Magnetic moments of Tb3Mn8In4 (P63mc)

The starting structure is that of Y3Co8Sn4 (P63mc), with Y replaced by Tb, Co replaced by Mn, and Sn replaced by In.

Method
VASP relaxed the atoms and the lattice in PBE, with PBE PAW potentials (Mn_pv, In_d, Tb_3), a 520 eV cutoff, Gaussian smearing of 0.1 eV and 3×3×4 k-points along the computed cell's own vectors. The spins are collinear and spin–orbit coupling is left out, so no moment has an orbital part. An atom's moment is the part within a sphere round it, so the atoms' moments needn't add up to the cell's. In a test, such moments on V to Ni lay typically 0.2 to 0.4 μB from measured ordered moments.

Computing times, on virtual CPUs of a shared server
Method | k-points | Work | Runs | Total CPU time
PBE (VASP) | 3×3×4 | 1 cell of 30 atoms, relaxed | 5 | 11 h
A total includes any relaxation, mostly from another method's geometry, and further runs for band edges, spin states, other properties or references, whose cells and meshes can differ.

The 4f electrons of Tb are frozen in the core, as in Tb³⁺, so no computed moment includes theirs. By Hund's rules the free ion has 9 μB, from spin and orbit together, and a crystal's field can lower that. The PBE formation energy is against the pure elements, each relaxed by the same method, and has no fitted corrections. In a test on known compounds, such values lay typically 0.05 eV per atom from measured enthalpies, and over 0.18 in one case of ten. It doesn't show whether the crystal is stable against other compounds.

Structure
The crystal is hexagonal, P63mc (No. 186), with a = 9.243 Å, c = 7.743 Å. These and the sites are of the conventional cell, and the computed one has 30 atoms.

Element | Site | Position | Spin moment in PBE, without the 4f electrons of Tb (μB)
Mn | 6c | 0.0940, 0.1880, 0.4804 | 2.44
Mn | 2a | 0, 0, 0.2199 | −1.53
Mn | 2b | 2/3, 1/3, 0.3177 | 3.48
Mn | 6c | 0.1623, 0.3246, 0.1619 | 3.12
In | 6c | 0.3401, 0.1701, 0.2945 | −0.08
In | 2b | 1/3, 2/3, 0.1794 | −0.08
Tb | 6c | 0.0604, 0.5302, 0.4939 | −0.25

Results
Net spin moment of the 30-atom cell, without the 4f electrons of Tb: PBE gives 36.00 μB
Formation energy: PBE gives −0.007 eV/atom
Volume: PBE gives 19.10 Å³ per atom

In PBE the state given has antiparallel spins that don't cancel, and no gap or one of under 0.1 eV. Its spins started with sizes of 4 μB on Mn. The crystal was relaxed from a start with parallel spins. No other order was tried, so the true one is left open. The relaxation kept the symmetry of the atoms and their starting spins. Any distortions of under 0.02 Å were then averaged out.